Cubic Sr2ScAgO6 from first principles

Sr2ScAgO6 was derived from Sr2ScAuO6 (Fm-3m) by replacing Au by Ag.

Method
We optimised the atoms and lattice with plane-wave r2SCAN in VASP, keeping the symmetry. We then ran G0W0@r2SCAN (VASP) on the result. For comparison we relaxed it with PBEsol (VASP).

Computing times, on virtual CPUs of a shared Intel Xeon server
Method | k-points | One run
r2SCAN (VASP) | 7×7×7 | not given
r2SCAN (GPAW) | 7×7×7 | 13 min on 6 CPUs
PBEsol (VASP) | 7×7×7 | not given
LAK (VASP) | 7×7×7 | not given
TASK (GPAW) | 7×7×7 | 6.5 min on 2 CPUs
DD-r2SCANH (VASP) | 4×4×4 | not given
HSE06 (VASP) | 4×4×4 | not given
G0W0@r2SCAN (VASP) | 4×4×4 | not given
QSGW (VASP) | 2×2×2 | not given
One run is the wall time to compute the 10-atom cell from scratch, at fixed geometry with those k-points, plus any analysis of its bands, orbitals and charges, which differs between methods. One run of DD-r2SCANH (VASP) leaves out the run for its permittivity.

A machine-learned potential finds that this structure, once disturbed, distorts and gains at least 26 meV per atom. The G0W0@r2SCAN gap is rough, as its basis and k-mesh aren't fully converged.

Properties
Method | Band gap (eV) | Formation energy (eV/atom) | Volume per atom (Å³)
r2SCAN | 0.76 | −2.209 | 12.92
G0W0@r2SCAN | 2.00 | n/a | n/a
PBEsol | 0.51 | −2.078 | 12.69

In r2SCAN the gap is nearly direct; the valence edge is mainly O p; the conduction edge is mainly O p, Ag d and Sc d. In GPAW, r2SCAN gives a band gap of 0.86 eV. QSGW tends to overestimate gaps. The self-consistent QSGW in the program VASP gives a band gap of 2.55 eV.

Stability
At 0 K, the machine-learned potential MACE-MPA-0 finds it unstable, with imaginary vibration at the zone centre (down to 149i cm⁻¹).

Structure
The crystal is cubic (Fm-3m). Its primitive cell in POSCAR format:
Sr2ScAgO6
1.0
0 4.0122 4.0122
4.0122 0 4.0122
4.0122 4.0122 0
O Sc Sr Ag
6 1 2 1
Direct
0.755 0.245 0.245
0.245 0.755 0.755
0.245 0.755 0.245
0.755 0.245 0.755
0.245 0.245 0.755
0.755 0.755 0.245
0.5 0.5 0.5
0.25 0.25 0.25
0.75 0.75 0.75
0 0 0